Relaxed structures: WMo3S8

In WMo3S8, one S atom in 16 (site 1 of 4) was replaced by P or Sb. All runs used one cell of 24 atoms, in which the atoms and the lattice relaxed.

WMo3S8 (Pmm2), relaxed in r2SCAN+D3(BJ) (VASP):
{"group": "Pmm2", "cell": {"a": 3.169, "b": 12.338, "c": 5.49}, "sites": [["Mo", "1b", 0, 0.5, 0.1666], ["Mo", "1c", 0.5, 0, 0.3323], ["Mo", "1d", 0.5, 0.5, 0.6666], ["S", "2g", 0, 0.1263, 0.1662], ["S", "2g", 0, 0.3741, 0.8333], ["S", "2h", 0.5, 0.1261, 0.6671], ["S", "2h", 0.5, 0.3741, 0.3333], ["W", "1a", 0, 0, 0.8345]]}

P substituting for S (site 1 of 4) in WMo3S8 (Pmm2), 1 in 16, relaxed in r2SCAN+D3(BJ) (VASP):
24
Lattice="-6.3672 0 0 3.1836 -0.0001 5.5112 0 12.1342 -0.0002" pbc="T T T"
W -3.189 0.025 0.915
W 0.005 0.025 0.915
S -3.191 4.496 0.923
S 0.007 4.496 0.923
S -3.181 7.592 0.918
S -0.003 7.592 0.918
P -4.775 1.582 1.838
S -1.592 1.564 1.828
Mo -4.775 6.048 1.838
Mo -1.592 6.039 1.837
S -4.775 10.607 1.835
S -1.592 10.614 1.85
Mo -1.592 0.033 3.677
Mo 1.592 0.024 3.674
S -1.592 4.497 3.675
S 1.592 4.495 3.666
S -1.592 7.587 3.675
S 1.592 7.592 3.678
S -3.187 1.567 4.596
S 0.004 1.567 4.596
Mo -3.184 6.039 4.593
Mo 0.001 6.039 4.593
S -3.169 10.611 4.586
S -0.015 10.611 4.586

P substituting for S (site 1 of 4) in WMo3S8 (Pmm2), 1 in 16, relaxed in rev-vdW-DF2 (VASP):
24
Lattice="-6.3645 0 0 3.1823 -0.0001 5.5091 0 12.1253 -0.0002" pbc="T T T"
W -3.185 0.027 0.915
W 0.003 0.027 0.915
S -3.191 4.474 0.923
S 0.009 4.474 0.923
S -3.179 7.6 0.917
S -0.003 7.6 0.917
P -4.773 1.608 1.839
S -1.591 1.582 1.829
Mo -4.773 6.042 1.837
Mo -1.591 6.032 1.835
S -4.773 10.586 1.836
S -1.591 10.59 1.851
Mo -1.591 0.035 3.675
Mo 1.591 0.026 3.674
S -1.591 4.475 3.673
S 1.591 4.473 3.663
S -1.591 7.595 3.673
S 1.591 7.6 3.676
S -3.186 1.584 4.593
S 0.004 1.584 4.593
Mo -3.183 6.031 4.591
Mo 0.001 6.031 4.591
S -3.168 10.588 4.583
S -0.014 10.588 4.583

Sb substituting for S (site 1 of 4) in WMo3S8 (Pmm2), 1 in 16, spin-polarized, relaxed in r2SCAN+D3(BJ) (VASP):
24
Lattice="-6.3562 0 0 3.1781 0.0062 5.5141 0 12.5842 0.0141" pbc="T T T"
S -3.17 4.81 0.928
S -0.008 4.81 0.928
S -3.181 7.908 0.931
S 0.003 7.908 0.931
W -3.185 12.465 0.911
W 0.007 12.465 0.911
S -1.589 1.432 1.829
Sb -4.767 1.956 1.848
S -1.589 10.93 1.847
Mo -4.767 6.352 1.851
Mo -1.589 6.363 1.852
S -4.767 10.955 1.851
S -1.589 4.805 3.689
S 1.589 4.813 3.7
S -1.589 7.913 3.686
S 1.589 7.911 3.683
Mo -1.589 12.486 3.695
Mo 1.589 12.482 3.697
S -3.169 1.454 4.591
S -0.009 1.454 4.591
Mo -3.176 6.366 4.606
Mo -0.002 6.366 4.606
S -3.172 10.925 4.603
S -0.006 10.925 4.603

Sb substituting for S (site 1 of 4) in WMo3S8 (Pmm2), 1 in 16, spin-polarized, relaxed in rev-vdW-DF2 (VASP):
24
Lattice="-6.3572 0 0 3.1786 0.0028 5.5044 0 12.5946 0.0063" pbc="T T T"
S -3.17 4.8 0.919
S -0.009 4.8 0.919
S -3.182 7.929 0.924
S 0.003 7.929 0.924
W -3.182 12.474 0.912
W 0.003 12.474 0.912
S -1.589 1.454 1.833
Sb -4.768 1.981 1.841
Mo -4.768 6.356 1.841
Mo -1.589 6.368 1.843
S -4.768 10.94 1.841
S -1.589 10.917 1.84
S -1.589 4.793 3.676
S 1.589 4.802 3.687
S -1.589 7.933 3.674
S 1.589 7.93 3.671
Mo -1.589 12.494 3.679
Mo 1.589 12.483 3.68
S -3.171 1.465 4.583
S -0.008 1.465 4.583
Mo -3.176 6.37 4.591
Mo -0.002 6.37 4.591
S -3.175 10.916 4.588
S -0.004 10.916 4.588
